Crystal record: Fe6Cd4SbO12 (Fmm2)

The starting structure is that of Ca4Al6O12Te (I-43m), with Al replaced by Fe, Ca replaced by Cd, and Te replaced by Sb.

Method
VASP relaxed the atoms and the lattice in PBE+U, with PBE PAW potentials (O, Fe_pv, Cd, Sb), a 520 eV cutoff, Gaussian smearing of 0.05 eV, U = 5.3 eV on Fe d and 4×4×4 k-points along the computed cell's own vectors. r2SCAN was run once at that geometry, with no U, from the same starting spins. The spins are collinear and spin–orbit coupling is left out, so no moment has an orbital part. An atom's moment is the part within a sphere round it, so the atoms' moments needn't add up to the cell's. In a test, such moments on V to Ni lay typically 0.2 to 0.4 μB from measured ordered moments. In a test, a search of spin orders like the one below ended with antiparallel spins for three in four known antiferromagnets, and with parallel ones for seven in eight ferromagnets.

Computing times, on virtual CPUs of a shared server
Method | k-points | Work | Runs | Total CPU time
PBE+U (VASP) | 4×4×4 | 1 cell of 23 atoms, relaxed | 9 | 10 h
r2SCAN (VASP) | 4×4×4 | 1 cell of 23 atoms, fixed geometry | 1 | 3.2 h
A total includes any relaxation, mostly from another method's geometry, and further runs for band edges, spin states, other properties or references, whose cells and meshes can differ.

The relaxed crystal lies within 0.1 Å of the higher symmetry I-42m. In a test of crystals so near a higher symmetry, about one in twenty had stopped over 1 meV per atom short of its minimum. In a metal, r2SCAN tends to overstate moments. The PBE+U formation energy is against the pure elements, each relaxed by the same method but with no U on Fe. It includes the fitted corrections of Wang et al. (2021) that the Materials Project uses: −0.687 eV for each O and −2.256 eV for each Fe. In a test on known compounds, such values lay typically 0.05 eV per atom from measured enthalpies, and over 0.18 in one case of ten. It doesn't show whether the crystal is stable against other compounds.

Structure
The crystal is orthorhombic (Fmm2). Its 23-atom cell in extended XYZ format, in Å:
23
Lattice="-4.7566 4.6854 4.6854 4.7566 -4.6625 4.6625 4.7566 4.6625 -4.6625" pbc="T T T"
O 3.421 5.982 -0.858
O 3.421 3.365 0.881
O 3.887 1.305 -1.305
O 1.338 3.779 -1.3
O 0.871 3.352 3.352
O 3.887 -1.305 1.305
O 3.421 -0.858 5.982
O 3.421 0.881 3.365
O 1.338 -1.3 3.779
O 1.338 5.569 1.323
O 1.338 1.323 5.569
O 5.628 1.333 1.333
Fe 4.748 0.01 2.347
Fe -0.009 4.675 2.339
Fe 2.381 4.674 0.011
Fe 2.381 0.011 4.674
Fe 4.748 2.347 0.01
Fe -0.009 2.339 4.675
Cd 1.681 1.595 -1.595
Cd 3.087 3.093 3.093
Cd 7.844 1.592 1.592
Cd 1.681 -1.595 1.595
Sb 9.51 0 0

Spin moments in μB, in the same order of atoms:
PBE+U: 0.01 0.01 0.00 0.20 0.00 0.00 −0.01 −0.01 −0.19 0.20 −0.19 0.00 4.18 4.18 4.20 −4.20 −4.18 −4.18 0.00 0.00 0.00 0.00 0.00
r2SCAN: 0.01 0.01 0.00 0.26 0.00 0.00 −0.01 −0.01 −0.26 0.26 −0.26 0.00 3.91 3.91 3.94 −3.94 −3.91 −3.91 0.00 0.00 0.00 0.00 0.00

Results
Net spin moment of the 23-atom cell: PBE+U gives 0.02 μB, r2SCAN gives 0.03 μB
Formation energy: PBE+U gives −1.394 eV/atom
Volume: PBE+U gives 18.07 Å³ per atom

In PBE+U the state given has antiparallel spins that cancel, and no gap or one of under 0.1 eV. Its spins started with sizes of 5 μB on Fe. The crystal was first relaxed from a start with parallel spins, and two other patterns of signs were then tried at that geometry. The lower lay 124 meV per atom of Fe below the first state, so it was relaxed in its turn and is the one given. The first had parallel spins, with a net moment of 29.00 μB for this cell. An order that wasn't tried may lie lower. The relaxation kept the symmetry of the atoms and their starting spins. Any distortions of under 0.02 Å were then averaged out. The crystal started in the space group I-43m and ended in Fmm2. That change may belong to this one state at 0 K, and need not be seen in a sample.